Relaxed structures: Cu3Al2

The outermost plane of Al on both faces of a (001) film of Cu3Al2 was replaced by Zn, In or Sn. The film has 10 atoms in its cell. They relaxed, at the in-plane lattice that an earlier step gave it.

A (001) film of Cu3Al2, about 8 Å thick ({210} on the underlying cubic axes), relaxed in PBEsol (VASP):
10
Lattice="3.6301 0 0 -1.8151 4.0634 0 0 0 20.5849" pbc="T T F"
Cu 0 0.696 6.729
Al 1.815 2.324 7.113
Cu 0 3.817 8.125
Al 0 1.418 9.061
Cu 1.815 3.096 9.837
Cu 1.815 0.721 10.747
Al 0 2.399 11.524
Cu -1.815 4.063 12.46
Al 1.815 1.493 13.472
Cu 0 3.121 13.855

A (001) film of Cu3Al2, about 8 Å thick ({210} on the underlying cubic axes), with Zn for the outermost Al, relaxed in PBEsol (VASP):
10
Lattice="3.6301 0 0 -1.8151 4.0634 0 0 0 20.1006" pbc="T T F"
Cu 0 0.682 6.518
Zn 1.815 2.299 6.964
Cu 0 3.815 7.899
Al 0 1.415 8.811
Cu 1.815 3.095 9.621
Cu 1.815 0.721 10.479
Al 0 2.401 11.29
Cu 0 0.001 12.202
Zn 1.815 1.517 13.136
Cu 0 3.135 13.583

A (001) film of Cu3Al2, about 8 Å thick ({210} on the underlying cubic axes), with In for the outermost Al, relaxed in PBEsol (VASP):
10
Lattice="3.6301 0 0 -1.8151 4.0634 0 0 0 20.1006" pbc="T T F"
In 1.815 2.271 5.975
Cu 0 0.608 6.548
Cu 0 3.819 7.984
Al 0 1.442 8.79
Cu 1.815 3.096 9.613
Cu 1.815 0.72 10.487
Al 0 2.375 11.311
Cu 1.815 4.061 12.117
Cu 0 3.209 13.553
In 1.815 1.546 14.125

A (001) film of Cu3Al2, about 8 Å thick ({210} on the underlying cubic axes), with Sn for the outermost Al, relaxed in PBEsol (VASP):
10
Lattice="3.6301 0 0 -1.8151 4.0634 0 0 0 20.1006" pbc="T T F"
Sn 1.815 2.2 6.145
Cu 0 0.542 6.551
Cu 0 3.822 8.007
Al 0 1.448 8.789
Cu 1.815 3.106 9.628
Cu 1.815 0.711 10.473
Al 0 2.369 11.312
Cu 1.815 4.058 12.094
Cu 0 3.274 13.55
Sn 1.815 1.617 13.955
